Triclinic PdO2F5 from first principles

The starting structure is a calculated one from the Alexandria database (agm005953739).

VASP relaxed the cell in r2SCAN+D3(BJ), with PBE PAW potentials (O, F, Pd), a 520 eV cutoff, Gaussian smearing of 0.1 eV. A copy was also relaxed with rev-vdW-DF2 (VASP).

Computing times, on virtual CPUs of a shared Intel Xeon server
Method | k-points | One run
r2SCAN+D3(BJ) (VASP) | 10×9×7 | not given
r2SCAN+D3(BJ) (GPAW) | 10×9×7 | 19 min on 8 CPUs
rev-vdW-DF2 (VASP) | 10×9×7 | not given
mBEEF (VASP) | 10×9×7 | not given
PBEsol+DMFT (w2dynamics) | 10×8×6 | not given
One run is the wall time to compute the 8-atom cell from scratch, at fixed geometry with those k-points, plus any analysis of its bands, orbitals and charges, which differs between methods. DMFT's k-points and times are for primitive cells, which can have fewer atoms, and one run covers its bands and all the iterations of its loop.

A machine-learned potential finds that this structure, once disturbed, distorts and gains at least 18 meV per atom. The density of states is a broadened average over interpolated bands, and can be 20% or more from the value at the Fermi level itself.

The crystal is triclinic (P1). Its primitive cell in extended XYZ format, in Å:
8
Lattice="1.2908 0.3151 3.7491 -0.4811 4.3621 1.8744 -4.8888 0.245 3.7818" pbc="T T T"
O -2.441 2.384 3.539
O -1.986 2.337 4.611
F -0.836 2.534 2.166
F -3.607 4.373 5.093
F 0.586 0.162 1.921
F -0.52 0.585 4.407
F -3.275 2.446 7.282
Pd -0.02 0.036 0.03

Formation energy (eV/atom): r2SCAN+D3(BJ) gives −0.799, rev-vdW-DF2 gives −0.823
Volume per atom (Å³): r2SCAN+D3(BJ) gives 12.24, rev-vdW-DF2 gives 12.61
Density of states at E_F (states/eV per atom): r2SCAN+D3(BJ) gives 0.67, rev-vdW-DF2 gives 0.71

It has no band gap in r2SCAN+D3(BJ), and the states at the Fermi level are mainly O p. The hybrid HSE06+D3(BJ) in the program VASP has no result, as it failed a test of convergence. Dynamical mean-field theory (PBEsol+DMFT in w2dynamics; U = 5.2 eV and J = 0.7 eV on Pd d; a static U of 12 eV on F p and 8 eV on O p) describes the paramagnet at 600 K. Such results depend on U and J, and some true Mott insulators stay metals. The paramagnet is a Fermi liquid. It has a mass enhancement of 1.0 and no large unscreened d moment.